Crystal record: Mn2SSe (P4mm)

The starting structure is that of FeSe (P4/nmm), with Fe replaced by Mn and half of the Se replaced by S in one ordered arrangement.

We optimised the atoms and lattice with plane-wave rVV10 in our DFT code, keeping the symmetry. We then ran r2SCAN (our DFT code) and PBE+rVV10L (VASP) on the result.

Computing times, on virtual CPUs of a shared Intel Xeon (Granite Rapids) server
Method | k-points | One run
rVV10 (our DFT code) | 10×10×4 | 2.3 min on 4 CPUs
PBE+rVV10L (VASP) | 10×10×4 | not given
r2SCAN (our DFT code) | 10×10×4 | 3.6 min on 2 CPUs
HSE06 (our DFT code) | 6×6×2 | 2.3 min on 8 CPUs
One run is the wall time to compute the 8-atom cell from scratch, at fixed geometry with those k-points, plus any analysis of its bands, orbitals and charges, which differs between methods.

The formation energy's elemental references include antiferromagnetic fcc Mn and the S8 molecule. Bulk Mn2SSe was computed with one antiparallel order, which can lower its symmetry. At its relaxed geometry under rVV10, the parallel order ends about 615 meV per magnetic atom higher, and no other order was tried. The geometry comes from the rVV10 functional, which tends to make lattice constants too large, by up to about 3%.

Property | Method and value
Band gap (eV) | rVV10 gives 0.52, r2SCAN gives 1.36, PBE+rVV10L gives 0.63
Formation energy (eV/atom) | rVV10 gives −0.553
Volume per atom (Å³) | rVV10 gives 20.91

In rVV10 the gap is indirect; the valence edge is mainly Mn d; the conduction edge is mainly Mn d.

Tetragonal, P4mm (No. 99), with a = 3.974 Å, c = 5.296 Å
S 1a (0, 0, 0.749)
Mn 2c (0, 1/2, 0.989)
Se 1b (1/2, 1/2, 0.273)